Relaxed structures: MgZr2Ti

In MgZr2Ti, every Zr atom was replaced by Nb, Hf or Ta. Each began in the structure of MgZr2Ti, and the atoms and the lattice relaxed within its symmetry.

MgZr2Ti (P4/mmm), relaxed in optB88-vdW (VASP):
{"group": "P4/mmm", "cell": {"a": 3.042, "c": 9.233}, "sites": [["Mg", "1a", 0, 0, 0], ["Ti", "1b", 0, 0, 0.5], ["Zr", "2h", 0.5, 0.5, 0.2745]]}

MgZr2Ti (P4/mmm), relaxed in r2SCAN-L (VASP):
{"group": "P4/mmm", "cell": {"a": 3.049, "c": 9.222}, "sites": [["Mg", "1a", 0, 0, 0], ["Ti", "1b", 0, 0, 0.5], ["Zr", "2h", 0.5, 0.5, 0.2726]]}

MgZr2Ti (P4/mmm), relaxed in LAK (VASP):
{"group": "P4/mmm", "cell": {"a": 3.083, "c": 9.488}, "sites": [["Mg", "1a", 0, 0, 0], ["Ti", "1b", 0, 0, 0.5], ["Zr", "2h", 0.5, 0.5, 0.2748]]}

MgZr2Ti (P4/mmm), relaxed in HSE06 (our DFT code):
{"group": "P4/mmm", "cell": {"a": 3.033, "c": 9.425}, "sites": [["Mg", "1a", 0, 0, 0], ["Ti", "1b", 0, 0, 0.5], ["Zr", "2h", 0.5, 0.5, 0.2789]]}

MgZr2Ti (P4/mmm), relaxed in HISS+SOC (our DFT code):
{"group": "P4/mmm", "cell": {"a": 3.038, "c": 9.454}, "sites": [["Mg", "1a", 0, 0, 0], ["Ti", "1b", 0, 0, 0.5], ["Zr", "2h", 0.5, 0.5, 0.2791]]}

MgNb2Ti (P4/mmm), unstable to distortion according to a learned potential, relaxed in PBEsol (our DFT code):
{"group": "P4/mmm", "cell": {"a": 2.757, "c": 9.418}, "sites": [["Mg", "1a", 0, 0, 0], ["Nb", "2h", 0.5, 0.5, 0.2616], ["Ti", "1b", 0, 0, 0.5]]}

MgNb2Ti (P4/mmm), unstable to distortion according to a learned potential, relaxed in r2SCAN-L (VASP):
{"group": "P4/mmm", "cell": {"a": 2.787, "c": 9.451}, "sites": [["Mg", "1a", 0, 0, 0], ["Nb", "2h", 0.5, 0.5, 0.2602], ["Ti", "1b", 0, 0, 0.5]]}

MgNb2Ti (P4/mmm), unstable to distortion according to a learned potential, relaxed in LAK (VASP):
{"group": "P4/mmm", "cell": {"a": 2.827, "c": 9.598}, "sites": [["Mg", "1a", 0, 0, 0], ["Nb", "2h", 0.5, 0.5, 0.2608], ["Ti", "1b", 0, 0, 0.5]]}

MgNb2Ti (P4/mmm), unstable to distortion according to a learned potential, relaxed in HSE06 (our DFT code):
{"group": "P4/mmm", "cell": {"a": 2.79, "c": 9.436}, "sites": [["Mg", "1a", 0, 0, 0], ["Nb", "2h", 0.5, 0.5, 0.2649], ["Ti", "1b", 0, 0, 0.5]]}

MgNb2Ti (P4/mmm), unstable to distortion according to a learned potential, relaxed in HISS+SOC (our DFT code):
{"group": "P4/mmm", "cell": {"a": 2.795, "c": 9.423}, "sites": [["Mg", "1a", 0, 0, 0], ["Nb", "2h", 0.5, 0.5, 0.2661], ["Ti", "1b", 0, 0, 0.5]]}

MgHf2Ti (P4/mmm), relaxed in PBEsol (our DFT code):
{"group": "P4/mmm", "cell": {"a": 2.99, "c": 9.133}, "sites": [["Hf", "2h", 0.5, 0.5, 0.2758], ["Mg", "1a", 0, 0, 0], ["Ti", "1b", 0, 0, 0.5]]}

MgHf2Ti (P4/mmm), relaxed in r2SCAN-L (VASP):
{"group": "P4/mmm", "cell": {"a": 3.02, "c": 9.143}, "sites": [["Hf", "2h", 0.5, 0.5, 0.2733], ["Mg", "1a", 0, 0, 0], ["Ti", "1b", 0, 0, 0.5]]}

MgHf2Ti (P4/mmm), relaxed in LAK (VASP):
{"group": "P4/mmm", "cell": {"a": 3.057, "c": 9.335}, "sites": [["Hf", "2h", 0.5, 0.5, 0.2738], ["Mg", "1a", 0, 0, 0], ["Ti", "1b", 0, 0, 0.5]]}

MgHf2Ti (P4/mmm), relaxed in HSE06 (our DFT code):
{"group": "P4/mmm", "cell": {"a": 3.021, "c": 9.357}, "sites": [["Hf", "2h", 0.5, 0.5, 0.2782], ["Mg", "1a", 0, 0, 0], ["Ti", "1b", 0, 0, 0.5]]}

MgHf2Ti (P4/mmm), relaxed in HISS+SOC (our DFT code):
{"group": "P4/mmm", "cell": {"a": 3.026, "c": 9.351}, "sites": [["Hf", "2h", 0.5, 0.5, 0.2784], ["Mg", "1a", 0, 0, 0], ["Ti", "1b", 0, 0, 0.5]]}

MgTa2Ti (P4/mmm), unstable to distortion according to a learned potential, relaxed in PBEsol (our DFT code):
{"group": "P4/mmm", "cell": {"a": 2.773, "c": 9.317}, "sites": [["Mg", "1a", 0, 0, 0], ["Ta", "2h", 0.5, 0.5, 0.2623], ["Ti", "1b", 0, 0, 0.5]]}

MgTa2Ti (P4/mmm), unstable to distortion according to a learned potential, relaxed in optB88-vdW (VASP):
{"group": "P4/mmm", "cell": {"a": 2.797, "c": 9.365}, "sites": [["Mg", "1a", 0, 0, 0], ["Ta", "2h", 0.5, 0.5, 0.2615], ["Ti", "1b", 0, 0, 0.5]]}

MgTa2Ti (P4/mmm), unstable to distortion according to a learned potential, relaxed in r2SCAN-L (VASP):
{"group": "P4/mmm", "cell": {"a": 2.807, "c": 9.32}, "sites": [["Mg", "1a", 0, 0, 0], ["Ta", "2h", 0.5, 0.5, 0.2612], ["Ti", "1b", 0, 0, 0.5]]}

MgTa2Ti (P4/mmm), unstable to distortion according to a learned potential, relaxed in LAK (VASP):
{"group": "P4/mmm", "cell": {"a": 2.845, "c": 9.44}, "sites": [["Mg", "1a", 0, 0, 0], ["Ta", "2h", 0.5, 0.5, 0.2613], ["Ti", "1b", 0, 0, 0.5]]}

MgTa2Ti (P4/mmm), unstable to distortion according to a learned potential, relaxed in HSE06 (our DFT code):
{"group": "P4/mmm", "cell": {"a": 2.813, "c": 9.333}, "sites": [["Mg", "1a", 0, 0, 0], ["Ta", "2h", 0.5, 0.5, 0.2651], ["Ti", "1b", 0, 0, 0.5]]}

MgTa2Ti (P4/mmm), unstable to distortion according to a learned potential, relaxed in HISS+SOC (our DFT code):
{"group": "P4/mmm", "cell": {"a": 2.819, "c": 9.285}, "sites": [["Mg", "1a", 0, 0, 0], ["Ta", "2h", 0.5, 0.5, 0.2664], ["Ti", "1b", 0, 0, 0.5]]}

MgNb2Ti (P4/mmm), held on the lattice of MgZr2Ti, relaxed in r2SCAN (our DFT code):
{"group": "P4/mmm", "cell": {"a": 3.039, "c": 9.371}, "sites": [["Mg", "1a", 0, 0, 0], ["Nb", "2h", 0.5, 0.5, 0.2791], ["Ti", "1b", 0, 0, 0.5]]}

MgNb2Ti (P4/mmm), held on the lattice of MgZr2Ti, relaxed in PBEsol (our DFT code):
{"group": "P4/mmm", "cell": {"a": 3.012, "c": 9.215}, "sites": [["Mg", "1a", 0, 0, 0], ["Nb", "2h", 0.5, 0.5, 0.2792], ["Ti", "1b", 0, 0, 0.5]]}

MgNb2Ti (P4/mmm), held on the lattice of MgZr2Ti, relaxed in r2SCAN-L (VASP):
{"group": "P4/mmm", "cell": {"a": 3.05, "c": 9.217}, "sites": [["Mg", "1a", 0, 0, 0], ["Nb", "2h", 0.5, 0.5, 0.2768], ["Ti", "1b", 0, 0, 0.5]]}

MgNb2Ti (P4/mmm), held on the lattice of MgZr2Ti, relaxed in LAK (VASP):
{"group": "P4/mmm", "cell": {"a": 3.083, "c": 9.488}, "sites": [["Mg", "1a", 0, 0, 0], ["Nb", "2h", 0.5, 0.5, 0.2773], ["Ti", "1b", 0, 0, 0.5]]}

MgNb2Ti (P4/mmm), held on the lattice of MgZr2Ti, relaxed in HSE06 (our DFT code):
{"group": "P4/mmm", "cell": {"a": 3.032, "c": 9.426}, "sites": [["Mg", "1a", 0, 0, 0], ["Nb", "2h", 0.5, 0.5, 0.2848], ["Ti", "1b", 0, 0, 0.5]]}

MgNb2Ti (P4/mmm), held on the lattice of MgZr2Ti, relaxed in HISS+SOC (our DFT code):
{"group": "P4/mmm", "cell": {"a": 3.038, "c": 9.454}, "sites": [["Mg", "1a", 0, 0, 0], ["Nb", "2h", 0.5, 0.5, 0.2865], ["Ti", "1b", 0, 0, 0.5]]}
